Relaxed structures: BaNiGe

Films of BaNiGe with (010) faces were cut to different thicknesses. Each has the bulk's composition, and bare surfaces. The in-plane lattice was held at the bulk's, and all atoms relaxed.

BaNiGe (Pnma), relaxed in vdW-DF2 (VASP):
{"group": "Pnma", "cell": {"a": 6.208, "b": 4.325, "c": 12.31}, "sites": [["Ba", "4c", 0.1216, 0.25, 0.8543], ["Ge", "4c", 0.1332, 0.75, 0.6209], ["Ni", "4c", 0.1024, 0.25, 0.5387]]}

BaNiGe (Pnma), relaxed in r2SCAN+rVV10 (our DFT code):
{"group": "Pnma", "cell": {"a": 5.959, "b": 4.158, "c": 11.975}, "sites": [["Ba", "4c", 0.1187, 0.25, 0.8516], ["Ge", "4c", 0.1289, 0.75, 0.6201], ["Ni", "4c", 0.0954, 0.25, 0.5402]]}

The (010) surface of BaNiGe (Pnma), 4.2 Å film, relaxed in r2SCAN (our DFT code):
12
Lattice="12.0519 0 0 0 6.017 0 0 0 15.0802" pbc="T T F"
Ba 10.901 0.664 6.002
Ba 7.177 3.672 6.002
Ni 5.784 0.805 6.643
Ni 0.242 3.814 6.643
Ge 7.82 0.581 7.516
Ge 10.257 3.59 7.516
Ge 1.795 2.427 7.565
Ge 4.231 5.436 7.565
Ni 11.81 2.203 8.437
Ni 6.268 5.212 8.437
Ba 4.875 2.345 9.079
Ba 1.151 5.353 9.079

The (010) surface of BaNiGe (Pnma), 4.2 Å film, relaxed in PBEsol (our DFT code):
12
Lattice="11.8454 0 0 0 5.8662 0 0 0 15.0802" pbc="T T F"
Ba 10.817 0.631 5.952
Ba 6.951 3.565 5.952
Ni 5.665 0.843 6.708
Ni 0.257 3.776 6.708
Ge 7.774 0.535 7.466
Ge 9.994 3.468 7.466
Ge 1.852 2.398 7.614
Ge 4.071 5.331 7.614
Ni 11.588 2.091 8.372
Ni 6.18 5.024 8.372
Ba 4.894 2.302 9.128
Ba 1.029 5.235 9.128

The (010) surface of BaNiGe (Pnma), 4.2 Å film, relaxed in vdW-DF2 (VASP):
12
Lattice="12.3308 0 0 0 6.1951 0 0 0 15.0802" pbc="T T F"
Ba 11.173 0.692 5.963
Ba 7.323 3.79 5.963
Ni 5.947 0.867 6.596
Ni 0.218 3.965 6.596
Ge 1.852 2.505 7.498
Ge 4.313 5.602 7.498
Ge 8.018 0.593 7.582
Ge 10.478 3.691 7.582
Ni 12.113 2.23 8.484
Ni 6.384 5.328 8.484
Ba 5.007 2.405 9.117
Ba 1.158 5.503 9.117

The (010) surface of BaNiGe (Pnma), 4.2 Å film, relaxed in r2SCAN+rVV10 (our DFT code):
12
Lattice="11.9715 0 0 0 5.961 0 0 0 15.0802" pbc="T T F"
Ba 10.858 0.661 5.975
Ba 7.1 3.642 5.975
Ni 5.746 0.796 6.643
Ni 0.24 3.776 6.643
Ge 7.791 0.574 7.509
Ge 10.166 3.554 7.509
Ge 1.805 2.407 7.572
Ge 4.181 5.387 7.572
Ni 11.732 2.185 8.437
Ni 6.226 5.165 8.437
Ba 4.872 2.319 9.105
Ba 1.114 5.3 9.105
